Relaxed structures: Ta2AlO6

Films of Ta2AlO6 with (100) faces were cut to different thicknesses. Each has the bulk's composition, and bare surfaces. The in-plane lattice was held at the bulk's, and all atoms relaxed.

Ta2AlO6 (P42/mnm), relaxed in PBEsol:
{"group": "P4_2/mnm", "cell": {"a": 4.635, "c": 8.947}, "sites": [["Al", "2a", 0, 0, 0], ["O", "4f", 0.2135, 0.7865, 0.5], ["O", "8j", 0.1951, 0.8049, 0.1607], ["Ta", "4e", 0, 0, 0.3384]]}

Ta2AlO6 (P42/mnm), relaxed in r2SCAN+rVV10:
{"group": "P4_2/mnm", "cell": {"a": 4.621, "c": 8.957}, "sites": [["Al", "2a", 0, 0, 0], ["O", "4f", 0.2139, 0.7861, 0.5], ["O", "8j", 0.1948, 0.8052, 0.1602], ["Ta", "4e", 0, 0, 0.3384]]}

The (100) surface of Ta2AlO6 (P42/mnm), 4.6 Å film, relaxed in r2SCAN:
18
Lattice="4.6325 0 0 0 8.9677 0 0 0 17.2965" pbc="T T F"
O 3.898 4.484 6.343
O 3.963 1.369 6.564
O 3.963 7.599 6.564
Ta 4.403 2.949 7.392
Ta 4.403 6.019 7.392
Al 4.427 0 7.669
O 0.935 4.484 8.263
O 0.901 1.462 8.421
O 0.901 7.506 8.421
O 3.217 3.022 8.875
O 3.217 5.946 8.875
O 3.251 0 9.033
Al 2.111 4.484 9.627
Ta 2.087 1.535 9.905
Ta 2.087 7.433 9.905
O 1.647 3.115 10.733
O 1.647 5.853 10.733
O 1.582 0 10.954

The (100) surface of Ta2AlO6 (P42/mnm), 4.6 Å film, relaxed in PBEsol:
18
Lattice="4.6348 0 0 0 8.9471 0 0 0 17.2965" pbc="T T F"
O 3.903 4.474 6.335
O 3.977 1.368 6.548
O 3.977 7.579 6.548
Ta 4.403 2.945 7.392
Ta 4.403 6.002 7.392
Al 4.433 0 7.666
O 0.923 4.474 8.271
O 0.894 1.467 8.426
O 0.894 7.48 8.426
O 3.212 3.006 8.871
O 3.212 5.941 8.871
O 3.24 0 9.025
Al 2.116 4.474 9.631
Ta 2.086 1.529 9.905
Ta 2.086 7.419 9.905
O 1.66 3.106 10.749
O 1.66 5.841 10.749
O 1.586 0 10.961

The (100) surface of Ta2AlO6 (P42/mnm), 4.6 Å film, relaxed in r2SCAN+rVV10:
18
Lattice="4.6215 0 0 0 8.9569 0 0 0 17.2965" pbc="T T F"
O 3.881 4.478 6.347
O 3.943 1.367 6.568
O 3.943 7.59 6.568
Ta 4.394 2.945 7.393
Ta 4.394 6.012 7.393
Al 4.419 0 7.669
O 0.94 4.478 8.258
O 0.907 1.459 8.413
O 0.907 7.498 8.413
O 3.218 3.019 8.883
O 3.218 5.938 8.883
O 3.251 0 9.039
Al 2.108 4.478 9.628
Ta 2.084 1.533 9.904
Ta 2.084 7.424 9.904
O 1.633 3.111 10.729
O 1.633 5.846 10.729
O 1.57 0 10.95

The (100) surface of Ta2AlO6 (P42/mnm), 7.0 Å film, relaxed in r2SCAN:
27
Lattice="4.6325 0 0 0 8.9677 0 0 0 19.6139" pbc="T T F"
O 4.044 1.479 6.528
O 4.083 4.484 6.498
O 4.044 7.489 6.528
Al 0.03 0 7.454
Ta 4.542 2.933 7.556
Ta 4.542 6.035 7.556
O 1.139 1.435 8.192
O 1.139 7.532 8.192
O 1.135 4.484 8.34
O 3.528 0 8.826
O 3.305 3.032 8.959
O 3.305 5.936 8.959
Ta 2.316 1.289 9.807
Al 2.316 4.484 9.807
Ta 2.316 7.679 9.807
O 1.327 3.032 10.655
O 1.327 5.936 10.655
O 1.104 0 10.787
O 3.498 4.484 11.273
O 3.493 1.435 11.421
O 3.493 7.532 11.421
Ta 0.091 2.933 12.057
Ta 0.091 6.035 12.057
Al 4.602 0 12.16
O 0.588 1.479 13.086
O 0.549 4.484 13.116
O 0.588 7.489 13.086

The (100) surface of Ta2AlO6 (P42/mnm), 7.0 Å film, relaxed in PBEsol:
27
Lattice="4.6348 0 0 0 8.9471 0 0 0 19.6139" pbc="T T F"
O 4.048 1.479 6.526
O 4.08 4.474 6.497
O 4.048 7.469 6.526
Al 0.034 0 7.458
Ta 4.543 2.93 7.563
Ta 4.543 6.017 7.563
O 1.146 1.435 8.193
O 1.146 7.512 8.193
O 1.134 4.474 8.334
O 3.525 0 8.837
O 3.303 3.025 8.966
O 3.303 5.922 8.966
Ta 2.317 1.297 9.807
Al 2.317 4.474 9.807
Ta 2.317 7.65 9.807
O 1.332 3.025 10.648
O 1.332 5.922 10.648
O 1.11 0 10.777
O 3.501 4.474 11.28
O 3.489 1.435 11.421
O 3.489 7.512 11.421
Ta 0.092 2.93 12.051
Ta 0.092 6.017 12.051
Al 4.601 0 12.156
O 0.587 1.479 13.088
O 0.555 4.474 13.117
O 0.587 7.469 13.088

The (100) surface of Ta2AlO6 (P42/mnm), 7.0 Å film, relaxed in r2SCAN+rVV10:
27
Lattice="4.6215 0 0 0 8.9569 0 0 0 19.6139" pbc="T T F"
O 4.024 1.477 6.537
O 4.062 4.478 6.507
O 4.024 7.48 6.537
Al 0.032 0 7.456
Ta 4.532 2.929 7.562
Ta 4.532 6.027 7.562
O 1.146 1.433 8.185
O 1.146 7.524 8.185
O 1.141 4.478 8.335
O 3.53 0 8.837
O 3.305 3.029 8.972
O 3.305 5.928 8.972
Ta 2.311 1.289 9.807
Al 2.311 4.478 9.807
Ta 2.311 7.668 9.807
O 1.317 3.029 10.642
O 1.317 5.928 10.642
O 1.091 0 10.777
O 3.481 4.478 11.279
O 3.475 1.433 11.429
O 3.475 7.524 11.429
Ta 0.089 2.929 12.052
Ta 0.089 6.027 12.052
Al 4.589 0 12.158
O 0.598 1.477 13.077
O 0.559 4.478 13.107
O 0.598 7.48 13.077

The (100) surface of Ta2AlO6 (P42/mnm), 9.3 Å film, relaxed in r2SCAN:
36
Lattice="4.6325 0 0 0 8.9677 0 0 0 21.9313" pbc="T T F"
O 4.015 1.455 6.516
O 3.983 4.484 6.474
O 4.015 7.513 6.516
Al 4.591 0 7.502
Ta 4.453 2.931 7.538
Ta 4.453 6.037 7.538
O 1.026 1.448 8.277
O 1.035 4.484 8.274
O 1.026 7.52 8.277
O 3.384 0 8.825
O 3.181 3.032 8.876
O 3.181 5.935 8.876
Al 2.147 4.484 9.76
Ta 2.268 1.328 9.868
Ta 2.268 7.64 9.868
O 1.253 3.038 10.605
O 1.253 5.93 10.605
O 1.109 0 10.844
O 3.425 4.484 11.087
O 3.569 1.446 11.326
O 3.569 7.522 11.326
Ta 4.584 3.156 12.063
Ta 4.584 5.812 12.063
Al 4.464 0 12.171
O 0.864 1.451 13.055
O 1.067 4.484 13.107
O 0.864 7.516 13.055
O 3.351 0 13.658
O 3.342 3.036 13.654
O 3.342 5.931 13.654
Ta 2.137 1.553 14.394
Al 2.275 4.484 14.429
Ta 2.137 7.415 14.394
O 1.699 3.029 15.416
O 1.699 5.939 15.416
O 1.667 0 15.457

The (100) surface of Ta2AlO6 (P42/mnm), 9.3 Å film, relaxed in PBEsol:
36
Lattice="4.6348 0 0 0 8.9471 0 0 0 21.9313" pbc="T T F"
O 4.02 1.454 6.512
O 3.984 4.474 6.474
O 4.02 7.493 6.512
Al 4.598 0 7.502
Ta 4.452 2.927 7.545
Ta 4.452 6.02 7.545
O 1.031 1.452 8.276
O 1.03 4.474 8.276
O 1.031 7.495 8.276
O 3.382 0 8.827
O 3.175 3.029 8.884
O 3.175 5.918 8.884
Al 2.148 4.474 9.766
Ta 2.272 1.331 9.865
Ta 2.272 7.616 9.865
O 1.254 3.025 10.609
O 1.254 5.922 10.609
O 1.116 0 10.833
O 3.433 4.474 11.099
O 3.572 1.448 11.323
O 3.572 7.499 11.323
Ta 4.589 3.142 12.066
Ta 4.589 5.805 12.066
Al 4.466 0 12.165
O 0.857 1.445 13.047
O 0.857 7.502 13.047
O 1.065 4.474 13.104
O 3.347 0 13.656
O 3.349 3.021 13.655
O 3.349 5.926 13.655
Ta 2.135 1.546 14.386
Al 2.281 4.474 14.429
Ta 2.135 7.401 14.386
O 1.702 3.019 15.42
O 1.702 5.928 15.42
O 1.667 0 15.458

The (100) surface of Ta2AlO6 (P42/mnm), 9.3 Å film, relaxed in r2SCAN+rVV10:
36
Lattice="4.6215 0 0 0 8.9569 0 0 0 21.9313" pbc="T T F"
O 3.994 1.453 6.526
O 3.963 4.478 6.486
O 3.994 7.504 6.526
Al 4.583 0 7.506
Ta 4.444 2.927 7.545
Ta 4.444 6.03 7.545
O 1.034 1.445 8.271
O 1.041 4.478 8.269
O 1.034 7.511 8.271
O 3.387 0 8.837
O 3.18 3.031 8.891
O 3.18 5.926 8.891
Al 2.143 4.478 9.762
Ta 2.263 1.327 9.87
Ta 2.263 7.63 9.87
O 1.241 3.034 10.596
O 1.241 5.923 10.596
O 1.096 0 10.835
O 3.407 4.478 11.096
O 3.552 1.445 11.335
O 3.552 7.512 11.335
Ta 4.574 3.151 12.061
Ta 4.574 5.805 12.061
Al 4.453 0 12.17
O 0.869 1.448 13.04
O 0.869 7.509 13.04
O 1.077 4.478 13.094
O 3.352 0 13.662
O 3.344 3.033 13.66
O 3.344 5.924 13.66
Ta 2.133 1.551 14.386
Al 2.272 4.478 14.426
Ta 2.133 7.406 14.386
O 1.652 0 15.446
O 1.684 3.025 15.405
O 1.684 5.931 15.405
